Crystal record: Co6VO8 (R-3m)

The starting structure is that of Ni6MnO8 (Fm-3m), with Mn replaced by V, and Ni replaced by Co.

VASP relaxed the atoms and the lattice in PBE+U, with PBE PAW potentials (O, V_pv, Co), a 520 eV cutoff, Gaussian smearing of 0.05 eV, U = 3.25 eV on V d, U = 3.32 eV on Co d and 5×5×5 k-points along the computed cell's own vectors. r2SCAN was run once at that geometry, with no U, from the same starting spins. The spins are collinear and spin–orbit coupling is left out, so no moment has an orbital part. An atom's moment is the part within a sphere round it, so the atoms' moments needn't add up to the cell's. In a test, such moments on V to Ni lay typically 0.2 to 0.4 μB from measured ordered moments. In a test, a search of spin orders like the one below ended with antiparallel spins for three in four known antiferromagnets, and with parallel ones for seven in eight ferromagnets.

Computing times, on virtual CPUs of a shared server
Method | k-points | Work | Runs | Total CPU time
PBE+U (VASP) | 5×5×5 | 1 cell of 15 atoms, relaxed | 26 | 4.9 h
r2SCAN (VASP) | 5×5×5 | 1 cell of 15 atoms, fixed geometry | 1 | 1.7 h
A total includes any relaxation, mostly from another method's geometry, and further runs for band edges, spin states, other properties or references, whose cells and meshes can differ.

The relaxed crystal lies within 0.1 Å of the higher symmetry Fm-3m. In a test of crystals so near a higher symmetry, about one in twenty had stopped over 1 meV per atom short of its minimum. The PBE+U formation energy is against the pure elements, each relaxed by the same method but with no U on V or Co. It includes the fitted corrections of Wang et al. (2021) that the Materials Project uses: −0.687 eV for each O, −1.700 eV for each V and −1.638 eV for each Co. In a test on known compounds, such values lay typically 0.05 eV per atom from measured enthalpies, and over 0.18 in one case of ten. It doesn't show whether the crystal is stable against other compounds.

The crystal is trigonal, R-3m (No. 166, hexagonal axes), with a = 6.055 Å, c = 14.742 Å. These and the sites are of the conventional cell, and the computed one has 15 atoms.

Element | Site | Position | Spin moment in PBE+U (μB) | Spin moment in r2SCAN (μB)
O | 18h | 0.1538, 0.3075, 0.0758 | −0.01 | −0.01
O | 6c | 0, 0, 0.2491 | 0.00 | 0.02
V | 3a | 0, 0, 0 | 0.99 | 0.94
Co | 9d | 0, 1/2, 1/2 | 2.67 | 2.62
Co | 9e | 0, 1/2, 0 | −2.66 | −2.60

Net spin moment of the 15-atom cell: PBE+U gives 1.00 μB, r2SCAN gives 1.00 μB
Formation energy: PBE+U gives −1.493 eV/atom
Volume: PBE+U gives 10.40 Å³ per atom

In PBE+U the state given has antiparallel spins that don't cancel, and a gap at the computed k-points. Its spins started with sizes of 3 μB on V and 0.6 μB on Co. The crystal was first relaxed from a start with parallel spins, and two other patterns of signs were then tried at that geometry. The lower lay 148 meV per atom of Co or V below the first state, so it was relaxed in its turn and is the one given. The first had parallel spins, with a net moment of 19.00 μB for this cell. An order that wasn't tried may lie lower. The relaxation kept the symmetry of the atoms and their starting spins. Any distortions of under 0.02 Å were then averaged out. The crystal started in the space group Fm-3m and ended in R-3m. That change may belong to this one state at 0 K, and need not be seen in a sample.